Relaxed structures: Au2InSnSb2

Films of Au2InSnSb2 with (11-20) faces were cut to different thicknesses. Each has the bulk's composition, and bare surfaces. The in-plane lattice was held at the bulk's, and all atoms relaxed.

The (11-20) surface of Au2InSnSb2 (R3m), 4.8 Å film, relaxed in PBE (VASP):
12
Lattice="8.0652 -0.1148 0 -2.8751 8.0034 0 0 0 15.4195" pbc="T T F"
Sb 4.017 2.474 6.105
Sb 6.772 1.287 6.286
Sn -1.499 6.899 6.436
In 1.007 5.092 6.647
Au 6.364 3.951 6.885
Au 1.504 7.907 7.181
Au 2.942 3.906 8.239
Au 7.802 -0.051 8.535
In 2.444 1.091 8.772
Sn -0.061 2.897 8.984
Sb 5.335 5.289 9.133
Sb 2.579 6.475 9.314

The (11-20) surface of Au2InSnSb2 (R3m), 7.3 Å film, relaxed in PBE (VASP):
18
Lattice="8.0652 -0.1148 0 -2.8751 8.0034 0 0 0 17.8389" pbc="T T F"
In 1.2 4.914 6.225
Sb 6.762 0.891 6.383
Sb 3.827 2.873 6.358
Sn -1.502 7.067 6.445
Au 4.102 0.067 6.805
Au 6.49 3.641 6.827
Au 7.84 0.145 8.919
In 2.533 0.954 8.919
Sn 0.152 3.124 8.919
Au 2.92 3.792 8.919
Sb 5.454 5.231 8.919
Sb 2.462 6.669 8.919
Au 4.102 0.067 11.033
Au 6.49 3.641 11.012
Sn -1.502 7.067 11.394
Sb 6.762 0.891 11.456
Sb 3.827 2.873 11.481
In 1.2 4.914 11.614

The (11-20) surface of Au2InSnSb2 (R3m), 9.7 Å film, relaxed in PBE (VASP):
24
Lattice="8.0652 -0.1148 0 -2.8751 8.0034 0 0 0 20.2584" pbc="T T F"
In 1.045 4.751 6.243
Sb 6.888 0.823 6.298
Sb 3.716 2.931 6.253
Sn -1.379 7.232 6.522
Au 4.164 0.259 6.801
Au 6.406 3.485 6.807
Au 2.66 3.884 8.769
Sb 5.322 5.046 8.834
Sb 2.501 6.821 8.842
Au -0.001 0.105 8.862
Sn -0.029 2.962 8.985
In 2.724 1.03 9.09
In 1.286 5.032 11.168
Sn -1.466 6.964 11.274
Sb 6.759 1.044 11.424
Sb 3.938 2.819 11.417
Au -1.439 4.107 11.396
Au 1.222 7.886 11.49
Au 2.726 4.261 13.458
Au 4.969 7.487 13.452
Sn 0.058 3.23 13.736
In 2.483 0.749 14.015
Sb 5.45 4.825 13.96
Sb 2.278 6.932 14.005
